Computed properties of Pt6Al2B (Fm-3m)

Pt6Al2B was modelled from Rh6Al2B (Fm-3m) by replacing Rh by Pt.

Structure relaxed by r2SCAN in our DFT code. Also run on that structure: the hybrid HSE06 (our DFT code) and the hybrid HSEsol+SOC (our DFT code). Relaxed separately: PBEsol (our DFT code).

Computing times, on virtual CPUs of a shared AMD EPYC server
Method | k-points | One run
r2SCAN (our DFT code) | 8×8×8 | 38 s on 1 CPU
r2SCAN (VASP) | 8×8×8 | not given
PBEsol (our DFT code) | 8×8×8 | 17 s on 1 CPU
TM (VASP) | 8×8×8 | not given
LAK (VASP) | 8×8×8 | not given
HSE06 (our DFT code) | 8×8×8 | 27 s on 12 CPUs
HSEsol+SOC (our DFT code) | 8×8×8 | 2.6 min on 16 CPUs
One run is the wall time to compute the 9-atom cell from scratch, at fixed geometry with those k-points, plus any analysis of its bands, orbitals and charges, which differs between methods.

A machine-learned potential finds that this structure, once disturbed, distorts and gains at least 43 meV per atom. HSE06 tends to make a metal's bands too wide and its moments too large, so a GGA is often nearer to measurement. HSEsol+SOC tends to make a metal's bands too wide and its moments too large, so a GGA is often nearer to measurement. HSEsol is HSE06's screened hybrid on PBEsol in place of PBE. The density of states is a broadened average over interpolated bands, and can be 20% or more from the value at the Fermi level itself.

The crystal is cubic (Fm-3m). Its primitive cell in extended XYZ format, in Å:
9
Lattice="0 4.0159 4.0159 4.0159 0 4.0159 4.0159 4.0159 0" pbc="T T T"
B 0 0 0
Al 2.008 2.008 2.008
Al 6.024 6.024 6.024
Pt 2.059 4.016 4.016
Pt 5.973 4.016 4.016
Pt 4.016 2.059 4.016
Pt 4.016 5.973 4.016
Pt 4.016 4.016 2.059
Pt 4.016 4.016 5.973

Property | Method and value
Formation energy (eV/atom) | r2SCAN gives −0.591, PBEsol gives −0.580
Volume per atom (Å³) | r2SCAN gives 14.39, PBEsol gives 14.23
Density of states at E_F (states/eV per atom) | r2SCAN gives 0.44, HSE06 gives 0.36, PBEsol gives 0.46, HSEsol+SOC gives 0.32
Highest phonon at Γ (cm⁻¹) | PBEsol gives 666

It has no band gap in r2SCAN, and the states at the Fermi level are mainly Pt d. It has none in HSE06 or HSEsol+SOC either.

At 0 K, PBEsol finds it unstable, with imaginary vibration at the zone centre (down to 48i cm⁻¹).